Relaxed structures: KBiHf2O6

Hydrostatic pressure was applied to KBiHf2O6. The atoms and the lattice relaxed at each pressure.

KBiHf2O6 (Pmm2), unstable to distortion according to a learned potential, relaxed in PBEsol (GPAW):
{"group": "Pmm2", "cell": {"a": 4.084, "b": 8.293, "c": 4.156}, "sites": [["Bi", "1c", 0.5, 0, 0.2946], ["Hf", "2g", 0, 0.2564, 0.9166], ["K", "1d", 0.5, 0.5, 0.4154], ["O", "1a", 0, 0, 0.0065], ["O", "1b", 0, 0.5, 0.9364], ["O", "2g", 0, 0.2422, 0.4364], ["O", "2h", 0.5, 0.2136, 0.9605]]}

KBiHf2O6 (Pmm2), at 2.5 GPa, relaxed in PBEsol (GPAW):
{"group": "Pmm2", "cell": {"a": 4.06, "b": 8.249, "c": 4.136}, "sites": [["Bi", "1c", 0.5, 0, 0.2994], ["Hf", "2g", 0, 0.2562, 0.916], ["K", "1d", 0.5, 0.5, 0.4155], ["O", "1a", 0, 0, 0.0065], ["O", "1b", 0, 0.5, 0.9365], ["O", "2g", 0, 0.2416, 0.435], ["O", "2h", 0.5, 0.2133, 0.9601]]}

KBiHf2O6 (Pmm2), at 5 GPa, relaxed in PBEsol (GPAW):
{"group": "Pmm2", "cell": {"a": 4.037, "b": 8.209, "c": 4.116}, "sites": [["Bi", "1c", 0.5, 0, 0.3038], ["Hf", "2g", 0, 0.2561, 0.9155], ["K", "1d", 0.5, 0.5, 0.4154], ["O", "1a", 0, 0, 0.0066], ["O", "1b", 0, 0.5, 0.9369], ["O", "2g", 0, 0.2411, 0.4337], ["O", "2h", 0.5, 0.213, 0.9595]]}

KBiHf2O6 (Pmm2), at 7.5 GPa, relaxed in PBEsol (GPAW):
{"group": "Pmm2", "cell": {"a": 4.016, "b": 8.171, "c": 4.098}, "sites": [["Bi", "1c", 0.5, 0, 0.3079], ["Hf", "2g", 0, 0.256, 0.9148], ["K", "1d", 0.5, 0.5, 0.4154], ["O", "1a", 0, 0, 0.0068], ["O", "1b", 0, 0.5, 0.9374], ["O", "2g", 0, 0.2407, 0.4324], ["O", "2h", 0.5, 0.2126, 0.9591]]}

KBiHf2O6 (Pmm2), at 10 GPa, relaxed in PBEsol (GPAW):
{"group": "Pmm2", "cell": {"a": 3.996, "b": 8.135, "c": 4.082}, "sites": [["Bi", "1c", 0.5, 0, 0.3118], ["Hf", "2g", 0, 0.2559, 0.914], ["K", "1d", 0.5, 0.5, 0.4153], ["O", "1a", 0, 0, 0.0071], ["O", "1b", 0, 0.5, 0.9381], ["O", "2g", 0, 0.2404, 0.4313], ["O", "2h", 0.5, 0.2122, 0.9586]]}
